Relaxed structures: Mg2CdHgSeTe3

In Mg2CdHgSeTe3, every Hg atom was replaced by Mn, Zn or Pb. Each began in the structure of Mg2CdHgSeTe3, and the atoms and the lattice relaxed within its symmetry.

Mg2CdHgSeTe3 (Pm), relaxed in HSE06 (VASP):
{"group": "Pm", "cell": {"a": 7.393, "b": 4.529, "c": 7.823, "beta": 90.18}, "sites": [["Cd", "1a", 0.4932, 0, 0.8455], ["Hg", "1a", 0.0176, 0, 0.1708], ["Mg", "1b", 0.4871, 0.5, 0.3148], ["Mg", "1b", 0.9977, 0.5, 0.6675], ["Se", "1a", 0.3848, 0, 0.1736], ["Te", "1a", 0.8774, 0, 0.8346], ["Te", "1b", 0.3729, 0.5, 0.6591], ["Te", "1b", 0.8693, 0.5, 0.3339]]}

Mg2CdHgSeTe3 (Pm), relaxed in AM05 (VASP):
{"group": "Pm", "cell": {"a": 7.375, "b": 4.529, "c": 7.8, "beta": 90.1}, "sites": [["Cd", "1a", 0.4932, 0, 0.8454], ["Hg", "1a", 0.0171, 0, 0.1706], ["Mg", "1b", 0.4867, 0.5, 0.314], ["Mg", "1b", 0.9982, 0.5, 0.6683], ["Se", "1a", 0.3838, 0, 0.1721], ["Te", "1a", 0.8759, 0, 0.8354], ["Te", "1b", 0.3749, 0.5, 0.661], ["Te", "1b", 0.8702, 0.5, 0.3332]]}

Mg2MnCdSeTe3 (Pm), spin-polarized, not the ground state, relaxed in PBEsol (GPAW):
{"group": "Pm", "cell": {"a": 7.221, "b": 4.455, "c": 7.674, "beta": 90.16}, "sites": [["Cd", "1a", 0.4939, 0, 0.8474], ["Mg", "1b", 0.4889, 0.5, 0.3128], ["Mg", "1b", 0.9896, 0.5, 0.6644], ["Mn", "1a", 0.0241, 0, 0.1727], ["Se", "1a", 0.3704, 0, 0.1734], ["Te", "1a", 0.8808, 0, 0.8507], ["Te", "1b", 0.374, 0.5, 0.6607], ["Te", "1b", 0.8784, 0.5, 0.3179]]}

Mg2MnCdSeTe3 (Pm), spin-polarized, not the ground state, relaxed in r2SCAN (VASP):
{"group": "Pm", "cell": {"a": 7.307, "b": 4.486, "c": 7.763, "beta": 90.21}, "sites": [["Cd", "1a", 0.4939, 0, 0.8477], ["Mg", "1b", 0.4891, 0.5, 0.314], ["Mg", "1b", 0.9915, 0.5, 0.6643], ["Mn", "1a", 0.0236, 0, 0.1717], ["Se", "1a", 0.3734, 0, 0.1755], ["Te", "1a", 0.8815, 0, 0.8454], ["Te", "1b", 0.3721, 0.5, 0.6586], ["Te", "1b", 0.875, 0.5, 0.3228]]}

Mg2ZnCdSeTe3 (Pm), relaxed in PBEsol (GPAW):
{"group": "Pm", "cell": {"a": 7.163, "b": 4.407, "c": 7.685, "beta": 90.01}, "sites": [["Cd", "1a", 0.4933, 0, 0.8514], ["Mg", "1b", 0.4891, 0.5, 0.3109], ["Mg", "1b", 0.9921, 0.5, 0.6644], ["Se", "1a", 0.3631, 0, 0.1737], ["Te", "1a", 0.8826, 0, 0.8536], ["Te", "1b", 0.3781, 0.5, 0.6591], ["Te", "1b", 0.8829, 0.5, 0.3166], ["Zn", "1a", 0.0189, 0, 0.1703]]}

Mg2ZnCdSeTe3 (Pm), relaxed in r2SCAN (VASP):
{"group": "Pm", "cell": {"a": 7.222, "b": 4.434, "c": 7.742, "beta": 90.13}, "sites": [["Cd", "1a", 0.4937, 0, 0.8511], ["Mg", "1b", 0.4884, 0.5, 0.3109], ["Mg", "1b", 0.9928, 0.5, 0.6644], ["Se", "1a", 0.3639, 0, 0.1753], ["Te", "1a", 0.885, 0, 0.852], ["Te", "1b", 0.376, 0.5, 0.6564], ["Te", "1b", 0.8808, 0.5, 0.3185], ["Zn", "1a", 0.0194, 0, 0.1714]]}

Mg2CdPbSeTe3 (Pm), relaxed in PBEsol (GPAW):
{"group": "Pm", "cell": {"a": 7.521, "b": 4.466, "c": 7.875, "beta": 99.01}, "sites": [["Cd", "1a", 0.1207, 0, 0.4778], ["Mg", "1b", 0.3667, 0.5, 0.9966], ["Mg", "1b", 0.6478, 0.5, 0.511], ["Pb", "1a", 0.9136, 0, 0.0598], ["Se", "1a", 0.7647, 0, 0.4074], ["Te", "1a", 0.2096, 0, 0.833], ["Te", "1b", 0.2819, 0.5, 0.3382], ["Te", "1b", 0.6952, 0.5, 0.8761]]}

Mg2CdPbSeTe3 (Pm), relaxed in r2SCAN (VASP):
{"group": "Pm", "cell": {"a": 7.695, "b": 4.492, "c": 7.933, "beta": 97.56}, "sites": [["Cd", "1a", 0.1312, 0, 0.4782], ["Mg", "1b", 0.3565, 0.5, 0.9919], ["Mg", "1b", 0.6539, 0.5, 0.5085], ["Pb", "1a", 0.8954, 0, 0.0539], ["Se", "1a", 0.7796, 0, 0.4187], ["Te", "1a", 0.2027, 0, 0.8356], ["Te", "1b", 0.2982, 0.5, 0.3406], ["Te", "1b", 0.6825, 0.5, 0.8727]]}

Mg2CdPbSeTe3 (Pm), relaxed in AM05 (VASP):
{"group": "Pm", "cell": {"a": 7.649, "b": 4.493, "c": 7.908, "beta": 97.72}, "sites": [["Cd", "1a", 0.1303, 0, 0.4774], ["Mg", "1b", 0.3566, 0.5, 0.9927], ["Mg", "1b", 0.6539, 0.5, 0.5094], ["Pb", "1a", 0.8978, 0, 0.0545], ["Se", "1a", 0.7789, 0, 0.4154], ["Te", "1a", 0.2027, 0, 0.8345], ["Te", "1b", 0.2951, 0.5, 0.3417], ["Te", "1b", 0.6848, 0.5, 0.8743]]}

Mg2MnCdSeTe3 (Pm), held on the lattice of Mg2CdHgSeTe3, spin-polarized, relaxed in HSE06 (VASP):
{"group": "Pm", "cell": {"a": 7.393, "b": 4.529, "c": 7.823, "beta": 90.18}, "sites": [["Cd", "1a", 0.4939, 0, 0.8468], ["Mg", "1b", 0.4897, 0.5, 0.3155], ["Mg", "1b", 0.9919, 0.5, 0.6645], ["Mn", "1a", 0.0239, 0, 0.171], ["Se", "1a", 0.3752, 0, 0.1751], ["Te", "1a", 0.8798, 0, 0.8429], ["Te", "1b", 0.3712, 0.5, 0.6599], ["Te", "1b", 0.8745, 0.5, 0.3242]]}

Mg2MnCdSeTe3 (Pm), held on the lattice of Mg2CdHgSeTe3, spin-polarized, relaxed in PBEsol (GPAW):
{"group": "Pm", "cell": {"a": 7.339, "b": 4.508, "c": 7.75, "beta": 90.1}, "sites": [["Cd", "1a", 0.4942, 0, 0.8476], ["Mg", "1b", 0.4895, 0.5, 0.3133], ["Mg", "1b", 0.9912, 0.5, 0.6649], ["Mn", "1a", 0.0237, 0, 0.1713], ["Se", "1a", 0.3689, 0, 0.1732], ["Te", "1a", 0.8793, 0, 0.8497], ["Te", "1b", 0.374, 0.5, 0.6622], ["Te", "1b", 0.8791, 0.5, 0.3179]]}

Mg2MnCdSeTe3 (Pm), held on the lattice of Mg2CdHgSeTe3, spin-polarized, relaxed in r2SCAN (VASP):
{"group": "Pm", "cell": {"a": 7.404, "b": 4.532, "c": 7.812, "beta": 90.19}, "sites": [["Cd", "1a", 0.4942, 0, 0.8481], ["Mg", "1b", 0.4897, 0.5, 0.315], ["Mg", "1b", 0.9925, 0.5, 0.6642], ["Mn", "1a", 0.0236, 0, 0.1702], ["Se", "1a", 0.3726, 0, 0.1761], ["Te", "1a", 0.8803, 0, 0.8439], ["Te", "1b", 0.3717, 0.5, 0.6604], ["Te", "1b", 0.8754, 0.5, 0.3221]]}
